Pt12Co2Ni (I4/m)

Pt12Co2Ni was modelled from Pt4Ni (I4/m) by replacing 66.7% of the Ni by Co in an ordered pattern.

How was it computed?
r2SCAN: meta-GGA DFT (VASP), gave the structure
PBEsol: plane-wave DFT (VASP), relaxed for itself
SevenNet-l3i5: machine-learned potential, relaxed for itself

Computing times, on virtual CPUs of a shared Intel Xeon server
Method | k-points | One run
r2SCAN (VASP) | 6×6×6 | not given
PBEsol (VASP) | 6×6×6 | not given
SevenNet-l3i5 | n/a | 1.3 s on 1 CPU
PBEsol+DMFT (w2dynamics) | 6×6×6 | 22 min on 8 CPUs
One run is the wall time to compute the 15-atom cell from scratch, at fixed geometry with those k-points, plus any analysis of its bands, orbitals and charges, which differs between methods. DMFT's k-points and times are for primitive cells, which can have fewer atoms, and one run covers its bands and all the iterations of its loop.

r2SCAN tends to overstate a metal's moments. Bulk Pt12Co2Ni was computed with parallel spins. At its relaxed geometry under PBEsol, one antiparallel start ends about 85 meV per magnetic atom higher, and no other order was tried. That test may not hold for r2SCAN, which finds much larger moments.

Where are the atoms?
{"space_group": "I4/m (No. 87)", "abc_angstrom": [6.134, 6.134, 11.69], "angles": [90, 90, 90], "sites": [["Co", "4e", 0, 0, 0.3339], ["Ni", "2a", 0, 0, 0], ["Pt", "16i", 0.1029, 0.2983, 0.1671], ["Pt", "8h", 0.3939, 0.2029, 0]]}

What does the calculation predict?
Property | r2SCAN | PBEsol | SevenNet-l3i5
Formation energy (eV/atom) | −0.078 | −0.031 | −0.073
Spin moment per atom (μB) | 0.66 | 0.49 | n/a
Volume per atom (Å³) | 14.66 | 14.25 | 14.87
Bulk modulus (GPa) | n/a | n/a | 257

It has no band gap in r2SCAN, and the states at the Fermi level are mainly Pt d. Dynamical mean-field theory (PBEsol+DMFT in w2dynamics; U = 7.3 eV and J = 0.88 eV on Co d; U = 8.5 eV and J = 0.93 eV on Ni d) describes the paramagnet at 600 K. Such results depend on U and J. The paramagnet is a metal whose quasiparticles are damped, so its mass enhancement is rough. It has a mass enhancement of 2.5 and unscreened d moments of up to 1.7 μB.

What is known of its stability?
At 0 K, SevenNet-l3i5 finds no imaginary vibration in a supercell of 60 atoms. Its r2SCAN energy of mixing from Pt4Ni and Pt4Co in the I4/m structure is −4 meV/atom.